Orthorhombic Ag2Cu2Al5In3 from first principles

This crystal was derived from AgCuGa4 (P4/mmm) by replacing Ga by In, then replacing 62.5% of the In by Al in an ordered pattern.

Structure relaxed by r2SCAN in our DFT code. Relaxed separately: the hybrid HSE06 (our DFT code) and PBEsol (our DFT code).

Computing times, on virtual CPUs of a shared AMD EPYC server
Method | k-points | One run
r2SCAN (our DFT code) | 5×5×5 | 83 s on 1 CPU
PBEsol (our DFT code) | 5×5×5 | 53 s on 1 CPU
r2SCAN+SOC (our DFT code) | 5×5×5 | 1.9 min on 2 CPUs
HISS (our DFT code) | 5×5×5 | 88 s on 6 CPUs
HSE06 (our DFT code) | 5×5×5 | 90 s on 6 CPUs
One run is the wall time to compute the 12-atom cell from scratch, at fixed geometry with those k-points, plus any analysis of its bands, orbitals and charges, which differs between methods.

HSE06 tends to make a metal's bands too wide and its moments too large, so a GGA is often nearer to measurement. The density of states is a broadened average over interpolated bands, and can be 20% or more from the value at the Fermi level itself.

{"space_group": "Fmm2 (No. 42)", "abc_angstrom": [8.528, 8.533, 12.556], "angles": [90, 90, 90], "sites": [["Cu", "8c", 0, 0.2419, 0.2545], ["Al", "4a", 0, 0, 0.3617], ["In", "4a", 0, 0, 0.8679], ["Al", "4a", 0, 0, 0.6359], ["Al", "4a", 0, 0, 0.1361], ["Al", "8b", 0.25, 0.25, 0.3661], ["In", "8b", 0.25, 0.25, 0.1333], ["Ag", "8d", 0.2373, 0, 0.4953]]}

Property | Method and value
Formation energy (eV/atom) | r2SCAN gives −0.036, HSE06 gives −0.010, PBEsol gives −0.031
Volume per atom (Å³) | r2SCAN gives 19.04, HSE06 gives 19.33, PBEsol gives 18.82
Bulk modulus (GPa) | HSE06 gives 72, PBEsol gives 81
Density of states within 0.4 eV of E_F (states/eV per atom) | r2SCAN gives 0.29, HSE06 gives 0.27, PBEsol gives 0.31

It has no band gap in r2SCAN. It has none in HISS or HSE06 either. VdW-DF2 in the program VASP disagrees on the volume per atom, giving 21.99 Å³.

At 0 K, r2SCAN finds no imaginary vibration at the zone centre, though the machine-learned potential PET-OMat-S finds a vibration that is very soft or unstable. Its r2SCAN energy of mixing from AgCuIn4 and AgCuAl4 in the P4/mmm structure is +57 meV/atom.